Orthorhombic ZnNiB from first principles

This crystal was built from PdNiB (Pmn21; itself made from Pd2B by substitution) by replacing Pd by Zn.

Structure relaxed by PBE in the program GPAW. Relaxed separately: the machine-learned potential SevenNet-l3i5 and PBEsol (VASP).

Computing times, on virtual CPUs of a shared server
Method | k-points | One run
PBE (GPAW) | 13×9×8 | 3.8 min on 4 CPUs
PBEsol (VASP) | 13×9×8 | not given
r2SCAN (VASP) | 13×9×8 | not given
SevenNet-l3i5 | n/a | under 1 s on 1 CPU
One run is the wall time to compute the 6-atom cell from scratch, at fixed geometry with those k-points, plus any analysis of its bands, orbitals and charges, which differs between methods.

The cell's proportions changed by 41% as it relaxed. The density of states is a broadened average over interpolated bands, and can be 20% or more from the value at the Fermi level itself. The properties listed below are for a state with no moment on Ni.

Formation energy (eV/atom): PBE gives 0.033, SevenNet-l3i5 gives −0.090, PBEsol gives 0.007
Volume per atom (Å³): PBE gives 10.88, SevenNet-l3i5 gives 10.90, PBEsol gives 10.49
Bulk modulus (GPa): SevenNet-l3i5 gives 184
Density of states at E_F (states/eV per atom): PBE gives 0.35, PBEsol gives 0.34

It has no band gap in PBE.

At 0 K, SevenNet-l3i5 finds no imaginary vibration in a supercell of 48 atoms. In PBE it is unstable against its elements.

The crystal is orthorhombic (Pmn21). Its primitive cell in fractional coordinates:
a, b, c = 3.426, 4.858, 3.924 Å; α, β, γ = 90°, 90°, 90°
B 0.5 0.1791 0.4191
B 0 0.8209 0.9191
Ni 0.5 0.0561 0.9231
Ni 0 0.9439 0.4231
Zn 0.5 0.5756 0.1578
Zn 0 0.4244 0.6578